Crystal record: Pt4ZrSe10 (P-3m1)

This crystal was modelled from Hf4ZrSe10 (P-3m1; itself made from HfSe2 by substitution) by replacing Hf by Pt.

Method
PBE+D3(BJ): plane-wave DFT (VASP), gave the structure
LAK: meta-GGA DFT (VASP), at the PBE+D3(BJ) geometry

Computing times, on virtual CPUs of a shared server
Method | k-points | One run
PBE+D3(BJ) (VASP) | 9×9×1 | 13 min on 2 CPUs
LAK (VASP) | 9×9×1 | 23 min on 6 CPUs
One run is the wall time to compute the 15-atom cell from scratch, at fixed geometry with those k-points, plus any analysis of its bands, orbitals and charges, which differs between methods.

The density of states is a broadened average over interpolated bands, and can be 20% or more from the value at the Fermi level itself.

Structure
The crystal is trigonal (P-3m1). Its primitive cell in POSCAR format:
Pt4ZrSe10
1.0
-1.8769 -3.2508 0
3.7537 0 0
0 0 25.5704
Se Zr Pt
10 1 4
Direct
0.6667 0.3333 0.0444
0.3333 0.6667 0.9556
0.6667 0.3333 0.2344
0.3333 0.6667 0.1452
0.6667 0.3333 0.4373
0.3333 0.6667 0.3351
0.6667 0.3333 0.6649
0.3333 0.6667 0.5627
0.6667 0.3333 0.8548
0.3333 0.6667 0.7656
0 0 0.5
0 0 0.9052
0 0 0.0948
0 0 0.2844
0 0 0.7156

Properties
Formation energy (eV/atom): PBE+D3(BJ) gives −0.570
Volume per atom (Å³): PBE+D3(BJ) gives 20.80
Density of states within 0.4 eV of E_F (states/eV per atom): PBE+D3(BJ) gives 0.23, LAK gives 0.14

It has no band gap in PBE+D3(BJ), and the states at the Fermi level are mainly Se p and Pt d.